Relaxed structures: BeO

In BeO, a fraction x of the Be atoms was replaced by Mg. Every composition used one cell of 8 atoms with 4 of these sites, and the atoms and the lattice relaxed.

BeO (P63mc), relaxed in MS0 (VASP):
{"group": "P6_3mc", "cell": {"a": 2.687, "c": 4.367}, "sites": [["Be", "2b", "1/3", "2/3", 0.0001], ["O", "2b", "1/3", "2/3", 0.3779]]}

MgBe3O4 (Cm), relaxed in r2SCAN (VASP):
{"group": "Cm", "cell": {"a": 10.351, "b": 2.834, "c": 4.969, "beta": 117.46}, "sites": [["Be", "2a", 0.248, 0, 0.91], ["Be", "2a", 0.2593, 0.5, 0.4368], ["Be", "2a", 0.496, 0, 0.8356], ["Mg", "2a", 0.4981, 0.5, 0.3257], ["O", "2a", 0.1886, 0.5, 0.0247], ["O", "2a", 0.2043, 0, 0.5343], ["O", "2a", 0.423, 0, 0.0575], ["O", "2a", 0.4387, 0.5, 0.6314]]}

MgBe3O4 (Cm), relaxed in PBEsol (VASP):
{"group": "Cm", "cell": {"a": 10.361, "b": 2.835, "c": 4.969, "beta": 117.39}, "sites": [["Be", "2a", 0.2474, 0, 0.9097], ["Be", "2a", 0.2594, 0.5, 0.436], ["Be", "2a", 0.4962, 0, 0.8354], ["Mg", "2a", 0.4986, 0.5, 0.3255], ["O", "2a", 0.1882, 0.5, 0.0254], ["O", "2a", 0.205, 0, 0.5351], ["O", "2a", 0.4223, 0, 0.0566], ["O", "2a", 0.4391, 0.5, 0.6324]]}

MgBe3O4 (Cm), relaxed in LDA (GPAW):
{"group": "Cm", "cell": {"a": 10.288, "b": 2.812, "c": 4.927, "beta": 117.45}, "sites": [["Be", "2a", 0.2472, 0, 0.9096], ["Be", "2a", 0.2589, 0.5, 0.4344], ["Be", "2a", 0.4967, 0, 0.8357], ["Mg", "2a", 0.4986, 0.5, 0.326], ["O", "2a", 0.1883, 0.5, 0.0258], ["O", "2a", 0.2046, 0, 0.5348], ["O", "2a", 0.4226, 0, 0.0577], ["O", "2a", 0.4391, 0.5, 0.6321]]}

MgBe3O4 (Cm), relaxed in MS0 (VASP):
{"group": "Cm", "cell": {"a": 10.334, "b": 2.826, "c": 4.961, "beta": 117.38}, "sites": [["Be", "2a", 0.248, 0, 0.9099], ["Be", "2a", 0.2596, 0.5, 0.438], ["Be", "2a", 0.4959, 0, 0.8354], ["Mg", "2a", 0.4983, 0.5, 0.3256], ["O", "2a", 0.1883, 0.5, 0.0238], ["O", "2a", 0.2045, 0, 0.5347], ["O", "2a", 0.4228, 0, 0.0571], ["O", "2a", 0.4386, 0.5, 0.6314]]}

MgBeO2 (Cm), relaxed in r2SCAN (VASP):
{"group": "Cm", "cell": {"a": 10.7, "b": 2.987, "c": 5.264, "beta": 119.11}, "sites": [["Be", "2a", 0.0073, 0.5, 0.1722], ["Be", "2a", 0.2468, 0, 0.5982], ["Mg", "2a", 0.2498, 0.5, 0.0696], ["Mg", "2a", 0.4825, 0.5, 0.6505], ["O", "2a", 0.1862, 0, 0.8197], ["O", "2a", 0.1971, 0.5, 0.3824], ["O", "2a", 0.4299, 0, 0.8055], ["O", "2a", 0.4565, 0.5, 0.2579]]}

MgBeO2 (Cm), relaxed in PBEsol (VASP):
{"group": "Cm", "cell": {"a": 10.716, "b": 2.99, "c": 5.273, "beta": 119.1}, "sites": [["Be", "2a", 0.0078, 0.5, 0.1732], ["Be", "2a", 0.2462, 0, 0.5965], ["Mg", "2a", 0.2506, 0.5, 0.0693], ["Mg", "2a", 0.482, 0.5, 0.651], ["O", "2a", 0.1857, 0, 0.8189], ["O", "2a", 0.1971, 0.5, 0.3826], ["O", "2a", 0.4288, 0, 0.806], ["O", "2a", 0.4577, 0.5, 0.2586]]}

MgBeO2 (Cm), relaxed in MS0 (VASP):
{"group": "Cm", "cell": {"a": 10.734, "b": 2.98, "c": 5.243, "beta": 119.0}, "sites": [["Be", "2a", 0.0071, 0.5, 0.1719], ["Be", "2a", 0.2463, 0, 0.5971], ["Mg", "2a", 0.2512, 0.5, 0.0714], ["Mg", "2a", 0.4842, 0.5, 0.6532], ["O", "2a", 0.1866, 0, 0.8204], ["O", "2a", 0.1953, 0.5, 0.3806], ["O", "2a", 0.4284, 0, 0.8034], ["O", "2a", 0.4567, 0.5, 0.2581]]}

Mg3BeO4 (Cm), unstable to distortion according to a learned potential, relaxed in r2SCAN (VASP):
{"group": "Cm", "cell": {"a": 10.979, "b": 3.189, "c": 5.479, "beta": 119.36}, "sites": [["Be", "2a", 0.2587, 0, 0.6127], ["Mg", "2a", 0.01, 0.5, 0.1886], ["Mg", "2a", 0.2407, 0.5, 0.0538], ["Mg", "2a", 0.473, 0.5, 0.6381], ["O", "2a", 0.1856, 0, 0.8132], ["O", "2a", 0.2167, 0.5, 0.4045], ["O", "2a", 0.4312, 0, 0.7816], ["O", "2a", 0.4401, 0.5, 0.2634]]}

Mg3BeO4 (Cm), unstable to distortion according to a learned potential, relaxed in PBEsol (VASP):
{"group": "Cm", "cell": {"a": 11.014, "b": 3.196, "c": 5.491, "beta": 119.36}, "sites": [["Be", "2a", 0.2584, 0, 0.6114], ["Mg", "2a", 0.0107, 0.5, 0.1899], ["Mg", "2a", 0.2408, 0.5, 0.0526], ["Mg", "2a", 0.4726, 0.5, 0.6383], ["O", "2a", 0.185, 0, 0.8116], ["O", "2a", 0.2176, 0.5, 0.4062], ["O", "2a", 0.4307, 0, 0.7823], ["O", "2a", 0.4402, 0.5, 0.2637]]}

Mg3BeO4 (Cm), unstable to distortion according to a learned potential, relaxed in MS0 (VASP):
{"group": "Cm", "cell": {"a": 11.04, "b": 3.179, "c": 5.455, "beta": 118.91}, "sites": [["Be", "2a", 0.2579, 0, 0.6107], ["Mg", "2a", 0.0099, 0.5, 0.1869], ["Mg", "2a", 0.2433, 0.5, 0.0573], ["Mg", "2a", 0.4758, 0.5, 0.6418], ["O", "2a", 0.1859, 0, 0.8146], ["O", "2a", 0.2144, 0.5, 0.4021], ["O", "2a", 0.4282, 0, 0.7778], ["O", "2a", 0.4405, 0.5, 0.2647]]}

MgO (Cmc21), relaxed in r2SCAN (VASP):
{"group": "Cmc2_1", "cell": {"a": 3.285, "b": 5.688, "c": 5.025}, "sites": [["Mg", "4a", 0, 0.3333, 0.5084], ["O", "4a", 0, 0.3333, 0.1136]]}

MgO (started in Cmc21), relaxed in PBEsol (VASP):
{"group": "P6_3mc", "cell": {"a": 3.301, "c": 5.014}, "sites": [["Mg", "2b", "1/3", "2/3", 0.0097], ["O", "2b", "1/3", "2/3", 0.6123]]}

MgO (started in Cmc21), relaxed in LDA (GPAW):
{"group": "P6_3mc", "cell": {"a": 3.277, "c": 4.908}, "sites": [["Mg", "2b", "1/3", "2/3", 0.012], ["O", "2b", "1/3", "2/3", 0.61]]}

MgO (Cmc21), relaxed in MS0 (VASP):
{"group": "Cmc2_1", "cell": {"a": 3.281, "b": 5.681, "c": 5.049}, "sites": [["Mg", "4a", 0, 0.1667, 0.0075], ["O", "4a", 0, 0.1667, 0.6145]]}
